Relaxed structures: HgZnS2

In HgZnS2, one Hg atom in 8 was replaced by Ga, Cd or In. All runs used one cell of 32 atoms, in which the atoms and the lattice relaxed.

Ga substituting for Hg in HgZnS2 (P-4m2), 1 in 8, relaxed in r2SCAN:
{"group": "I-42m", "cell": {"a": 11.236, "c": 11.401}, "sites": [["Ga", "2a", 0, 0, 0], ["Hg", "2b", 0, 0, 0.5], ["Hg", "4c", 0, 0.5, 0], ["Hg", "8i", 0.2461, 0.2461, 0.4986], ["S", "8i", 0.1156, 0.1156, 0.125], ["S", "8i", 0.1249, 0.1249, 0.6425], ["S", "16j", 0.1226, 0.3712, 0.3575], ["Zn", "16j", 0.0029, 0.2489, 0.7548]]}

Ga substituting for Hg in HgZnS2 (P-4m2), 1 in 8, relaxed in PBEsol:
{"group": "I-42m", "cell": {"a": 11.165, "c": 11.294}, "sites": [["Ga", "2a", 0, 0, 0], ["Hg", "2b", 0, 0, 0.5], ["Hg", "4c", 0, 0.5, 0], ["Hg", "8i", 0.2476, 0.2476, 0.4987], ["S", "8i", 0.1164, 0.1164, 0.1264], ["S", "8i", 0.1252, 0.1252, 0.6411], ["S", "16j", 0.1228, 0.3718, 0.3583], ["Zn", "16j", 0.0028, 0.2489, 0.754]]}

Ga substituting for Hg in HgZnS2 (P-4m2), 1 in 8, relaxed in r2SCAN+rVV10:
{"group": "I-42m", "cell": {"a": 11.178, "c": 11.354}, "sites": [["Ga", "2a", 0, 0, 0], ["Hg", "2b", 0, 0, 0.5], ["Hg", "4c", 0, 0.5, 0], ["Hg", "8i", 0.2458, 0.2458, 0.499], ["S", "8i", 0.1159, 0.1159, 0.1249], ["S", "8i", 0.1247, 0.1247, 0.6429], ["S", "16j", 0.1226, 0.3712, 0.3575], ["Zn", "16j", 0.0025, 0.2488, 0.7552]]}

Cd substituting for Hg in HgZnS2 (P-4m2), 1 in 8, relaxed in r2SCAN:
{"group": "I-42m", "cell": {"a": 11.206, "c": 11.484}, "sites": [["Cd", "2a", 0, 0, 0], ["Hg", "2b", 0, 0, 0.5], ["Hg", "4c", 0, 0.5, 0], ["Hg", "8i", 0.2498, 0.2498, 0.0003], ["S", "8i", 0.124, 0.124, 0.1389], ["S", "8i", 0.1251, 0.1251, 0.6399], ["S", "16j", 0.125, 0.3749, 0.36], ["Zn", "16j", 0.0003, 0.2498, 0.2498]]}

Cd substituting for Hg in HgZnS2 (P-4m2), 1 in 8, relaxed in PBEsol:
{"group": "I-42m", "cell": {"a": 11.138, "c": 11.368}, "sites": [["Cd", "2a", 0, 0, 0], ["Hg", "2b", 0, 0, 0.5], ["Hg", "4c", 0, 0.5, 0], ["Hg", "8i", 0.2496, 0.2496, 0.0003], ["S", "8i", 0.1239, 0.1239, 0.1386], ["S", "8i", 0.1252, 0.1252, 0.6394], ["S", "16j", 0.125, 0.3749, 0.3604], ["Zn", "16j", 0.0002, 0.2498, 0.2499]]}

Cd substituting for Hg in HgZnS2 (P-4m2), 1 in 8, relaxed in r2SCAN+rVV10:
{"group": "I-42m", "cell": {"a": 11.147, "c": 11.441}, "sites": [["Cd", "2a", 0, 0, 0], ["Hg", "2b", 0, 0, 0.5], ["Hg", "4c", 0, 0.5, 0], ["Hg", "8i", 0.2499, 0.2499, 0.0003], ["S", "8i", 0.124, 0.124, 0.1389], ["S", "8i", 0.1251, 0.1251, 0.6399], ["S", "16j", 0.125, 0.3749, 0.36], ["Zn", "16j", 0.0003, 0.2498, 0.2498]]}

In substituting for Hg in HgZnS2 (P-4m2), 1 in 8, relaxed in r2SCAN:
{"group": "I-42m", "cell": {"a": 11.266, "c": 11.513}, "sites": [["Hg", "2b", 0, 0, 0.5], ["Hg", "4c", 0, 0.5, 0], ["Hg", "8i", 0.2446, 0.2446, 0.4976], ["In", "2a", 0, 0, 0], ["S", "8i", 0.1234, 0.1234, 0.1347], ["S", "8i", 0.1244, 0.1244, 0.6422], ["S", "16j", 0.1237, 0.3736, 0.3589], ["Zn", "16j", 0.0019, 0.251, 0.7512]]}

In substituting for Hg in HgZnS2 (P-4m2), 1 in 8, relaxed in PBEsol:
{"group": "I-42m", "cell": {"a": 11.197, "c": 11.395}, "sites": [["Hg", "2b", 0, 0, 0.5], ["Hg", "4c", 0, 0.5, 0], ["Hg", "8i", 0.2461, 0.2461, 0.4979], ["In", "2a", 0, 0, 0], ["S", "8i", 0.124, 0.124, 0.1359], ["S", "8i", 0.1247, 0.1247, 0.6409], ["S", "16j", 0.1239, 0.3739, 0.3596], ["Zn", "16j", 0.002, 0.251, 0.7505]]}

In substituting for Hg in HgZnS2 (P-4m2), 1 in 8, relaxed in r2SCAN+rVV10:
{"group": "I-42m", "cell": {"a": 11.206, "c": 11.467}, "sites": [["Hg", "2b", 0, 0, 0.5], ["Hg", "4c", 0, 0.5, 0], ["Hg", "8i", 0.2443, 0.2443, 0.4978], ["In", "2a", 0, 0, 0], ["S", "8i", 0.1238, 0.1238, 0.1347], ["S", "8i", 0.1242, 0.1242, 0.6425], ["S", "16j", 0.1237, 0.3736, 0.3589], ["Zn", "16j", 0.0017, 0.251, 0.7513]]}
